Relaxed structures: SrCo2As2

Films of SrCo2As2 with (101) faces were cut to different thicknesses. Each has the bulk's composition, and bare surfaces. Indices refer to the conventional cell of the ordered crystal (I4/mmm). The in-plane lattice was held at the bulk's, and all atoms relaxed.

SrCo2As2 (I4/mmm), spin-polarized, relaxed in PBEsol (GPAW):
{"group": "I4/mmm", "cell": {"a": 3.911, "c": 11.473}, "sites": [["As", "4e", 0, 0, 0.3563], ["Co", "4d", 0, 0.5, 0.25], ["Sr", "2a", 0, 0, 0]]}

The (101) surface of SrCo2As2 (I4/mmm), 3.7 Å film, spin-polarized, relaxed in PBEsol (GPAW):
5
Lattice="6.363 0.0027 0 -1.205 3.7233 0 0 0 15.6327" pbc="T T F"
As 0.238 2.134 6.402
Co 1.637 0.53 7.138
Sr 3.951 3.335 7.816
Co 1.107 2.415 8.494
As 2.506 0.811 9.23

The (101) surface of SrCo2As2 (I4/mmm), 7.4 Å film, spin-polarized, relaxed in PBEsol (GPAW):
10
Lattice="6.363 0.0027 0 -1.205 3.7233 0 0 0 19.3315" pbc="T T F"
As 0.87 2.338 6.529
Co 2.098 0.679 7.337
Sr 4.009 3.354 7.404
Co 0.945 2.363 8.892
As 2.57 0.832 9.503
As 5.331 1.725 9.828
Co 0.592 0.192 10.439
Sr 2.687 2.926 11.927
Co -0.56 1.875 11.994
As 0.668 0.216 12.802

The (101) surface of SrCo2As2 (I4/mmm), 11.1 Å film, spin-polarized, relaxed in PBEsol (GPAW):
15
Lattice="6.363 0.0027 0 -1.205 3.7233 0 0 0 23.0303" pbc="T T F"
As 0.481 2.212 6.476
Co 1.821 0.589 7.183
Sr 3.941 3.332 7.515
Co 0.81 2.319 8.838
As 2.52 0.816 9.255
As 5.419 1.754 10.147
Co 0.76 0.246 10.636
Sr 2.745 2.945 11.515
Co -0.429 1.918 12.395
As 1.275 0.413 12.883
As 4.174 1.351 13.775
Co 4.679 3.571 14.192
Sr 1.549 2.558 15.515
Co 4.873 1.577 15.847
As 5.008 3.677 16.555
